Relaxed structures: InGaSe2

Sheets with different numbers of (100) layers were taken from layered InGaSe2, stacked as in the bulk. Indices refer to the conventional cell of the ordered crystal (Pm). On the hexagonal axes of the simpler crystal in which Ga and In aren't told apart, (100) is of the type {0001}. Each sheet stands free in vacuum, and its atoms and in-plane lattice relaxed.

A sheet of InGaSe2 (Pm), 1 layer, relaxed in PBE+D3(BJ):
16
Lattice="3.8896 0 0 0 13.5038 0 0 0 18.1865" pbc="T T F"
Se 0 6.618 6.499
Se 1.945 10.123 6.462
Se 0 0.131 6.574
Se 1.945 3.378 6.617
Ga 1.945 1.172 7.733
Ga 0 4.488 7.726
In 1.945 7.84 7.832
In 0 11.274 7.838
In 1.945 1.088 10.358
In 0 4.523 10.351
Ga 1.945 7.924 10.456
Ga 0 11.24 10.463
Se 0 6.883 11.615
Se 1.945 10.129 11.573
Se 1.945 3.371 11.727
Se 0 13.37 11.69

A sheet of InGaSe2 (Pm), 2 layers, relaxed in PBE+D3(BJ):
32
Lattice="3.8921 0 0 0 13.5063 0 0 0 26.3355" pbc="T T F"
Se 0 6.63 6.5
Se 1.946 10.126 6.47
Se 0 0.123 6.56
Se 1.946 3.381 6.599
Ga 1.946 1.17 7.709
Ga 0 4.49 7.708
In 1.946 7.844 7.84
In 0 11.278 7.844
In 1.946 1.088 10.33
In 0 4.526 10.33
Ga 1.946 7.926 10.466
Ga 0 11.243 10.471
Se 0 6.876 11.611
Se 1.946 10.135 11.582
Se 1.946 3.369 11.693
Se 0 13.387 11.67
Se 1.946 7.876 14.645
Se 0 4.385 14.67
Se 0 11.372 14.73
Se 1.946 1.128 14.757
Ga 0 2.237 15.865
Ga 1.946 12.427 15.871
In 1.946 5.593 16.005
In 0 9.025 16.014
In 0 2.272 18.491
In 1.946 12.342 18.497
Ga 1.946 5.674 18.627
Ga 0 8.987 18.637
Se 1.946 7.879 19.746
Se 0 4.624 19.774
Se 0 11.13 19.839
Se 1.946 1.12 19.865
